Relaxed structures: Pt9InSn2

One point defect at a time was put into Pt9InSn2: Sn vacancy; Pt-on-Sn antisite; Pt vacancy (site 3 of 4). The perfect cell has 24 atoms. Its lattice was held, and the atoms relaxed.

Pt9InSn2 (P4/mmm), relaxed in r2SCAN+D3(BJ)-ATM:
{"group": "P4/mmm", "cell": {"a": 4.013, "c": 12.019}, "sites": [["In", "1c", 0.5, 0.5, 0], ["Pt", "1a", 0, 0, 0], ["Pt", "2e", 0, 0.5, 0.5], ["Pt", "2g", 0, 0, 0.3343], ["Pt", "4i", 0, 0.5, 0.1669], ["Sn", "2h", 0.5, 0.5, 0.331]]}

A neutral Sn vacancy in Pt9InSn2 (P4/mmm), 24-atom cell, relaxed in r2SCAN:
{"group": "I4mm", "cell": {"a": 5.69, "c": 24.088}, "sites": [["In", "2a", 0, 0, 0.0018], ["In", "2a", 0, 0, 0.5035], ["Pt", "4b", 0, 0.5, 0.0013], ["Pt", "4b", 0, 0.5, 0.1669], ["Pt", "4b", 0, 0.5, 0.332], ["Pt", "8c", 0.2457, 0.2457, 0.0867], ["Pt", "8c", 0.2471, 0.2471, 0.2469], ["Pt", "8c", 0.25, 0.25, 0.9167], ["Sn", "2a", 0, 0, 0.3319], ["Sn", "2a", 0, 0, 0.6653], ["Sn", "2a", 0, 0, 0.8306]]}

A neutral Sn vacancy in Pt9InSn2 (P4/mmm), 24-atom cell, relaxed in PBEsol:
{"group": "I4mm", "cell": {"a": 5.662, "c": 23.97}, "sites": [["In", "2a", 0, 0, 0.0018], ["In", "2a", 0, 0, 0.5039], ["Pt", "4b", 0, 0.5, 0.0013], ["Pt", "4b", 0, 0.5, 0.1668], ["Pt", "4b", 0, 0.5, 0.332], ["Pt", "8c", 0.2451, 0.2451, 0.0868], ["Pt", "8c", 0.2463, 0.2463, 0.2466], ["Pt", "8c", 0.25, 0.25, 0.9168], ["Sn", "2a", 0, 0, 0.3322], ["Sn", "2a", 0, 0, 0.6653], ["Sn", "2a", 0, 0, 0.8302]]}

A neutral Sn vacancy in Pt9InSn2 (P4/mmm), 24-atom cell, relaxed in r2SCAN+D3(BJ)-ATM:
{"group": "I4mm", "cell": {"a": 5.676, "c": 24.038}, "sites": [["In", "2a", 0, 0, 0.0018], ["In", "2a", 0, 0, 0.5036], ["Pt", "4b", 0, 0.5, 0.0013], ["Pt", "4b", 0, 0.5, 0.1669], ["Pt", "4b", 0, 0.5, 0.332], ["Pt", "8c", 0.2455, 0.2455, 0.0867], ["Pt", "8c", 0.2469, 0.2469, 0.2469], ["Pt", "8c", 0.25, 0.25, 0.9167], ["Sn", "2a", 0, 0, 0.332], ["Sn", "2a", 0, 0, 0.6654], ["Sn", "2a", 0, 0, 0.8306]]}

A neutral Pt-on-Sn antisite in Pt9InSn2 (P4/mmm), 24-atom cell, relaxed in r2SCAN:
{"group": "I4mm", "cell": {"a": 5.69, "c": 24.088}, "sites": [["In", "2a", 0, 0, 0.0004], ["In", "2a", 0, 0, 0.5021], ["Pt", "2a", 0, 0, 0.1668], ["Pt", "4b", 0, 0.5, 0.1669], ["Pt", "4b", 0, 0.5, 0.3333], ["Pt", "4b", 0, 0.5, 0.4998], ["Pt", "8c", 0.2475, 0.2475, 0.084], ["Pt", "8c", 0.2487, 0.2487, 0.2496], ["Pt", "8c", 0.2495, 0.2495, 0.9165], ["Sn", "2a", 0, 0, 0.3337], ["Sn", "2a", 0, 0, 0.6652], ["Sn", "2a", 0, 0, 0.8311]]}

A neutral Pt-on-Sn antisite in Pt9InSn2 (P4/mmm), 24-atom cell, relaxed in PBEsol:
{"group": "I4mm", "cell": {"a": 5.662, "c": 23.97}, "sites": [["In", "2a", 0, 0, 0.0004], ["In", "2a", 0, 0, 0.5022], ["Pt", "2a", 0, 0, 0.1667], ["Pt", "4b", 0, 0.5, 0.1668], ["Pt", "4b", 0, 0.5, 0.3332], ["Pt", "4b", 0, 0.5, 0.4999], ["Pt", "8c", 0.2472, 0.2472, 0.0841], ["Pt", "8c", 0.2484, 0.2484, 0.2494], ["Pt", "8c", 0.2496, 0.2496, 0.9166], ["Sn", "2a", 0, 0, 0.3337], ["Sn", "2a", 0, 0, 0.6653], ["Sn", "2a", 0, 0, 0.8313]]}

A neutral Pt-on-Sn antisite in Pt9InSn2 (P4/mmm), 24-atom cell, relaxed in r2SCAN+D3(BJ)-ATM:
{"group": "I4mm", "cell": {"a": 5.676, "c": 24.038}, "sites": [["In", "2a", 0, 0, 0.0004], ["In", "2a", 0, 0, 0.5021], ["Pt", "2a", 0, 0, 0.1667], ["Pt", "4b", 0, 0.5, 0.1669], ["Pt", "4b", 0, 0.5, 0.3333], ["Pt", "4b", 0, 0.5, 0.4998], ["Pt", "8c", 0.2476, 0.2476, 0.084], ["Pt", "8c", 0.2488, 0.2488, 0.2496], ["Pt", "8c", 0.2495, 0.2495, 0.9165], ["Sn", "2a", 0, 0, 0.3336], ["Sn", "2a", 0, 0, 0.6653], ["Sn", "2a", 0, 0, 0.8312]]}

A neutral Pt vacancy (site 3 of 4) in Pt9InSn2 (P4/mmm), 24-atom cell, relaxed in r2SCAN:
{"group": "I4mm", "cell": {"a": 5.69, "c": 24.088}, "sites": [["In", "4b", 0, 0.5, 0.0008], ["Pt", "2a", 0, 0, 0.0017], ["Pt", "2a", 0, 0, 0.3309], ["Pt", "2a", 0, 0, 0.4993], ["Pt", "2a", 0, 0, 0.667], ["Pt", "2a", 0, 0, 0.8344], ["Pt", "8c", 0.2482, 0.2482, 0.0852], ["Pt", "8c", 0.2488, 0.2488, 0.2481], ["Pt", "8c", 0.2494, 0.2494, 0.4166], ["Sn", "4b", 0, 0.5, 0.1658], ["Sn", "4b", 0, 0.5, 0.3333]]}

A neutral Pt vacancy (site 3 of 4) in Pt9InSn2 (P4/mmm), 24-atom cell, relaxed in PBEsol:
{"group": "I4mm", "cell": {"a": 5.662, "c": 23.97}, "sites": [["In", "4b", 0, 0.5, 0.0007], ["Pt", "2a", 0, 0, 0.0016], ["Pt", "2a", 0, 0, 0.3312], ["Pt", "2a", 0, 0, 0.4994], ["Pt", "2a", 0, 0, 0.667], ["Pt", "2a", 0, 0, 0.8343], ["Pt", "8c", 0.2484, 0.2484, 0.0849], ["Pt", "8c", 0.2489, 0.2489, 0.2484], ["Pt", "8c", 0.2495, 0.2495, 0.4167], ["Sn", "4b", 0, 0.5, 0.1657], ["Sn", "4b", 0, 0.5, 0.3334]]}

A neutral Pt vacancy (site 3 of 4) in Pt9InSn2 (P4/mmm), 24-atom cell, relaxed in r2SCAN+D3(BJ)-ATM:
{"group": "I4mm", "cell": {"a": 5.676, "c": 24.038}, "sites": [["In", "4b", 0, 0.5, 0.0008], ["Pt", "2a", 0, 0, 0.0017], ["Pt", "2a", 0, 0, 0.331], ["Pt", "2a", 0, 0, 0.4994], ["Pt", "2a", 0, 0, 0.667], ["Pt", "2a", 0, 0, 0.8343], ["Pt", "8c", 0.2481, 0.2481, 0.0853], ["Pt", "8c", 0.2486, 0.2486, 0.2481], ["Pt", "8c", 0.2495, 0.2495, 0.4166], ["Sn", "4b", 0, 0.5, 0.1658], ["Sn", "4b", 0, 0.5, 0.3333]]}
